Relaxed structures: In2Ga2AlP5

One point defect at a time was put into In2Ga2AlP5: P vacancy (next to 2 Ga and 2 In); Cu interstitial. The perfect cell has 30 atoms. Its lattice was held, and the atoms relaxed.

In2Ga2AlP5 (Cm), relaxed in PBEsol:
{"group": "Cm", "cell": {"a": 13.143, "b": 3.971, "c": 9.736, "beta": 119.32}, "sites": [["Al", "2a", 0.394, 0, 0.5884], ["Ga", "2a", 0.1007, 0.5, 0.3996], ["Ga", "2a", 0.3072, 0.5, 0.212], ["In", "2a", 0.0031, 0, 0.0028], ["In", "2a", 0.1957, 0, 0.7964], ["P", "2a", 0.1136, 0.5, 0.1664], ["P", "2a", 0.1978, 0, 0.5371], ["P", "2a", 0.2993, 0.5, 0.9657], ["P", "2a", 0.4048, 0, 0.3512], ["P", "2a", 0.4837, 0.5, 0.7303]]}

A neutral P vacancy (next to 2 Ga and 2 In) in In2Ga2AlP5 (Cm), 30-atom cell, relaxed in PBEsol:
29
Lattice="-6.5714 -5.9572 -0.0045 -6.5714 5.9572 -0.0045 4.7733 0 -8.4853" pbc="T T T"
In -1.773 -1.986 -8.439
In -1.729 2.454 -8.328
In -1.729 5.489 -8.328
P -1.153 -4.134 -7.149
P -1.153 0.162 -7.149
Ga 1.165 -0.013 -6.736
Ga -5.406 1.999 -6.741
Ga -5.021 -1.986 -6.608
P -4.769 3.971 -5.552
P -4.747 -4.021 -5.473
P -4.747 0.05 -5.473
Ga -2.358 3.971 -5.298
Ga -2.35 -3.986 -5.116
Ga -2.35 0.014 -5.116
P -1.761 -1.986 -3.95
P -8.355 -0.034 -3.981
P -1.784 2.019 -3.976
Al -6.043 -3.994 -3.451
Al -6.043 0.022 -3.451
Al -5.979 3.971 -3.501
P -5.536 -1.986 -2.286
P 1.049 -0.024 -2.23
P -5.522 2.009 -2.234
In -9.601 0.044 -1.756
In -3.029 1.941 -1.751
In -3.06 -1.986 -1.735
P -9.083 -1.986 -0.321
P -2.425 -0.025 -0.283
P -8.996 2.011 -0.287

A neutral P vacancy (next to 2 Ga and 2 In) in In2Ga2AlP5 (Cm), 30-atom cell, relaxed in r2SCAN:
29
Lattice="-6.5873 -5.9721 -0.0118 -6.5873 5.9721 -0.0118 4.7755 0 -8.5209" pbc="T T T"
In -1.778 -1.991 -8.482
In -1.754 2.46 -8.396
In -1.754 5.502 -8.396
P -1.162 -4.149 -7.181
P -1.162 0.168 -7.181
Ga 1.161 -0.012 -6.765
Ga -5.426 2.003 -6.776
Ga -4.993 -1.991 -6.637
P -4.797 3.981 -5.577
P -4.761 -4.026 -5.503
P -4.761 0.045 -5.503
Ga -2.379 3.981 -5.303
Ga -2.356 -4.004 -5.139
Ga -2.356 0.023 -5.139
P -1.77 -1.991 -3.976
P -8.376 -0.032 -3.995
P -1.789 2.023 -3.984
Al -6.061 -3.999 -3.477
Al -6.061 0.018 -3.477
Al -6.004 3.981 -3.529
P -5.554 -1.991 -2.308
P 1.051 -0.021 -2.262
P -5.536 2.012 -2.274
In -3.072 -1.991 -1.751
In -9.631 0.045 -1.766
In -3.043 1.946 -1.754
P -9.103 -1.991 -0.322
P -2.447 -0.027 -0.286
P -9.034 2.018 -0.297

A neutral Cu interstitial in In2Ga2AlP5 (Cm), 30-atom cell, relaxed in PBEsol:
31
Lattice="-6.5714 -5.9572 -0.0045 -6.5714 5.9572 -0.0045 4.7733 0 -8.4853" pbc="T T T"
P -1.031 -4.036 -7.11
P -1.048 -0.075 -7.097
P -1.048 3.919 -7.097
Ga -5.252 -2.013 -6.714
Ga 1.319 -0.101 -6.709
Ga -5.288 1.922 -6.711
Cu -0.412 1.922 -5.982
P -4.637 -4.036 -5.527
P -4.683 -0.043 -5.521
P -4.683 3.886 -5.521
Ga -2.27 -4.036 -5.117
Ga -2.351 -0.089 -5.101
Ga -2.351 3.933 -5.101
P -1.705 -2.054 -3.943
P -8.276 -0.059 -3.947
P -1.713 1.922 -3.942
Al -5.93 -4.036 -3.509
Al -5.955 -0.063 -3.523
Al -5.955 3.907 -3.523
P -5.436 -2.045 -2.332
P 1.136 -0.069 -2.327
P -5.455 1.922 -2.335
In -2.974 -2.053 -1.756
In -9.545 -0.061 -1.76
In -3.005 1.922 -1.715
P -8.992 -2.04 -0.321
P -2.421 -0.073 -0.317
P -9.012 1.922 -0.32
In -6.52 1.922 -0.057
In -6.494 -2.078 -0.036
In -13.065 -0.035 -0.041

A neutral Cu interstitial in In2Ga2AlP5 (Cm), 30-atom cell, relaxed in r2SCAN:
31
Lattice="-6.5873 -5.9721 -0.0118 -6.5873 5.9721 -0.0118 4.7755 0 -8.5209" pbc="T T T"
P -1.04 -4.046 -7.143
P -1.057 -0.071 -7.131
P -1.057 3.924 -7.131
Ga -5.27 -2.015 -6.754
Ga 1.317 -0.104 -6.742
Ga -5.308 1.926 -6.749
Cu -0.417 1.926 -6.01
P -4.659 -4.046 -5.556
P -4.7 -0.044 -5.55
P -4.7 3.897 -5.55
Ga -2.283 -4.046 -5.146
Ga -2.361 -0.092 -5.127
Ga -2.361 3.945 -5.127
P -1.71 -2.061 -3.964
P -8.297 -0.058 -3.976
P -1.716 1.926 -3.965
Al -5.949 -4.046 -3.532
Al -5.974 -0.064 -3.547
Al -5.974 3.917 -3.547
P -5.455 -2.05 -2.352
P -5.473 1.926 -2.359
P 1.132 -0.069 -2.341
In -2.986 -2.057 -1.767
In -9.573 -0.062 -1.779
In -3.015 1.926 -1.729
P -9.015 -2.047 -0.331
P -2.428 -0.072 -0.319
P -9.039 1.926 -0.33
In -13.094 -0.039 -0.052
In -6.539 1.926 -0.069
In -6.506 -2.08 -0.04
